Computed properties of W2Mo2Al3Pt (Cmm2)

W2Mo2Al3Pt was derived from W2Mo2Ir3Pt (Cmm2; itself made from MoIr by substitution) by replacing Ir by Al.

Our DFT code relaxed the cell in PBEsol, with our DFT code's soft PAW datasets, plane waves to 420 eV, Gaussian smearing of 0.1 eV. That geometry also served for the hybrid HSE06 (our DFT code) and the hybrid HISS+SOC (our DFT code). A copy was also relaxed with the machine-learned potential PET-OMat-S.

Computing times, on virtual CPUs of a shared AMD EPYC server
Method | k-points | One run
PBEsol (our DFT code) | 8×8×8 | 73 s on 1 CPU
r2SCAN (our DFT code) | 8×8×8 | 2.3 min on 1 CPU
OFR2 (VASP) | 8×8×8 | not given
HSE06 (our DFT code) | 7×7×7 | 2.6 min on 6 CPUs
HISS+SOC (our DFT code) | 7×7×7 | 4.2 min on 16 CPUs
PET-OMat-S | n/a | under 1 s on 1 CPU
PBEsol+DMFT (w2dynamics) | 8×8×8 | not given
One run is the wall time to compute the 8-atom cell from scratch, at fixed geometry with those k-points, plus any analysis of its bands, orbitals and charges, which differs between methods. DMFT's k-points and times are for primitive cells, which can have fewer atoms, and one run covers its bands and all the iterations of its loop.

A machine-learned potential finds that this structure, once disturbed, distorts and gains at least 45 meV per atom. HSE06 tends to make a metal's bands too wide and its moments too large, so a GGA is often nearer to measurement. HISS+SOC tends to make a metal's bands too wide and its moments too large, so a GGA is often nearer to measurement. HISS is a doubly range-separated hybrid on PBE, with exact exchange only at middle range. The density of states is a broadened average over interpolated bands, and can be 20% or more from the value at the Fermi level itself.

The crystal is orthorhombic (Cmm2). Its primitive cell in POSCAR format:
W2Mo2Al3Pt
1.0
2.6896 -4.5313 0
2.6896 4.5313 0
0 0 4.9396
Mo W Al Pt
2 2 3 1
Direct
0.7373 0.7373 0.1471
0.2627 0.2627 0.1471
0.5 0 0.857
0 0.5 0.857
0.7547 0.2453 0.3528
0.5 0.5 0.6491
0.2453 0.7547 0.3528
0 0 0.6371

At 0 K, PBEsol finds it unstable, with imaginary vibration at the zone centre (down to 61i cm⁻¹).

Formation energy (eV/atom): PBEsol gives −0.148, PET-OMat-S gives −0.156
Volume per atom (Å³): PBEsol gives 15.05, PET-OMat-S gives 15.46
Density of states at E_F (states/eV per atom): PBEsol gives 0.64, HSE06 gives 0.42, HISS+SOC gives 0.37
Highest phonon at Γ (cm⁻¹): PBEsol gives 379, PET-OMat-S gives 378

It has no band gap in PBEsol, and the states at the Fermi level are mainly Mo d and W d. It has none in HSE06 or HISS+SOC either. Dynamical mean-field theory (PBEsol+DMFT in w2dynamics; U = 3.2 eV and J = 0.53 eV on Mo d) describes the paramagnet at 600 K. Such results depend on U and J. The paramagnet is a Fermi liquid. It has a mass enhancement of 1.0 and no large unscreened d moment.